Relaxed structures: ZnV2O4

In ZnV2O4, every Zn atom was replaced by Ca, Mn, Cu or Cd. Each began in the structure of ZnV2O4, and the atoms and the lattice relaxed within its symmetry.

ZnV2O4 (Fd-3m), spin-polarized, not the ground state, relaxed in r2SCAN:
{"group": "Fd-3m", "origin": 2, "cell": {"a": 8.376}, "sites": [["O", "32e", 0.0098, 0.0098, 0.7402], ["V", "16d", 0, 0, 0.5], ["Zn", "8a", 0.125, 0.125, 0.125]]}

ZnV2O4 (Fd-3m), spin-polarized, not the ground state, relaxed in r2SCAN+rVV10:
{"group": "Fd-3m", "origin": 2, "cell": {"a": 8.354}, "sites": [["O", "32e", 0.0097, 0.0097, 0.7403], ["V", "16d", 0, 0, 0.5], ["Zn", "8a", 0.125, 0.125, 0.125]]}

CaV2O4 (Fd-3m), spin-polarized, relaxed in r2SCAN:
{"group": "Fd-3m", "origin": 2, "cell": {"a": 8.735}, "sites": [["Ca", "8a", 0.125, 0.125, 0.125], ["O", "32e", 0.018, 0.018, 0.732], ["V", "16d", 0, 0, 0.5]]}

CaV2O4 (Fd-3m), spin-polarized, relaxed in r2SCAN+rVV10:
{"group": "Fd-3m", "origin": 2, "cell": {"a": 8.714}, "sites": [["Ca", "8a", 0.125, 0.125, 0.125], ["O", "32e", 0.0179, 0.0179, 0.7321], ["V", "16d", 0, 0, 0.5]]}

MnV2O4 (Fd-3m), spin-polarized, not the ground state, relaxed in r2SCAN:
{"group": "Fd-3m", "origin": 2, "cell": {"a": 8.489}, "sites": [["Mn", "8a", 0.125, 0.125, 0.125], ["O", "32e", 0.0119, 0.0119, 0.7381], ["V", "16d", 0, 0, 0.5]]}

MnV2O4 (Fd-3m), spin-polarized, not the ground state, relaxed in r2SCAN+rVV10:
{"group": "Fd-3m", "origin": 2, "cell": {"a": 8.467}, "sites": [["Mn", "8a", 0.125, 0.125, 0.125], ["O", "32e", 0.0118, 0.0118, 0.7382], ["V", "16d", 0, 0, 0.5]]}

CuV2O4 (Fd-3m), spin-polarized, not the ground state, relaxed in PBEsol:
{"group": "Fd-3m", "origin": 2, "cell": {"a": 8.248}, "sites": [["Cu", "8a", 0.125, 0.125, 0.125], ["O", "32e", 0.0114, 0.0114, 0.7386], ["V", "16d", 0, 0, 0.5]]}

CuV2O4 (Fd-3m), spin-polarized, not the ground state, relaxed in r2SCAN+rVV10:
{"group": "Fd-3m", "origin": 2, "cell": {"a": 8.3}, "sites": [["Cu", "8a", 0.125, 0.125, 0.125], ["O", "32e", 0.0117, 0.0117, 0.7383], ["V", "16d", 0, 0, 0.5]]}

CdV2O4 (Fd-3m), spin-polarized, not the ground state, relaxed in r2SCAN:
{"group": "Fd-3m", "origin": 2, "cell": {"a": 8.67}, "sites": [["Cd", "8a", 0.125, 0.125, 0.125], ["O", "32e", 0.0172, 0.0172, 0.7328], ["V", "16d", 0, 0, 0.5]]}

CdV2O4 (Fd-3m), spin-polarized, not the ground state, relaxed in PBEsol:
{"group": "Fd-3m", "origin": 2, "cell": {"a": 8.624}, "sites": [["Cd", "8a", 0.125, 0.125, 0.125], ["O", "32e", 0.0174, 0.0174, 0.7326], ["V", "16d", 0, 0, 0.5]]}

CdV2O4 (Fd-3m), spin-polarized, not the ground state, relaxed in r2SCAN+rVV10:
{"group": "Fd-3m", "origin": 2, "cell": {"a": 8.646}, "sites": [["Cd", "8a", 0.125, 0.125, 0.125], ["O", "32e", 0.0171, 0.0171, 0.7329], ["V", "16d", 0, 0, 0.5]]}

MnV2O4 (Fd-3m), held on the lattice of ZnV2O4, spin-polarized, relaxed in r2SCAN:
{"group": "Fd-3m", "origin": 2, "cell": {"a": 8.376}, "sites": [["Mn", "8a", 0.125, 0.125, 0.125], ["O", "32e", 0.0113, 0.0113, 0.7387], ["V", "16d", 0, 0, 0.5]]}

MnV2O4 (Fd-3m), held on the lattice of ZnV2O4, spin-polarized, relaxed in PBEsol:
{"group": "Fd-3m", "origin": 2, "cell": {"a": 8.325}, "sites": [["Mn", "8a", 0.125, 0.125, 0.125], ["O", "32e", 0.0106, 0.0106, 0.7394], ["V", "16d", 0, 0, 0.5]]}

MnV2O4 (Fd-3m), held on the lattice of ZnV2O4, spin-polarized, relaxed in r2SCAN+rVV10:
{"group": "Fd-3m", "origin": 2, "cell": {"a": 8.354}, "sites": [["Mn", "8a", 0.125, 0.125, 0.125], ["O", "32e", 0.0111, 0.0111, 0.7389], ["V", "16d", 0, 0, 0.5]]}
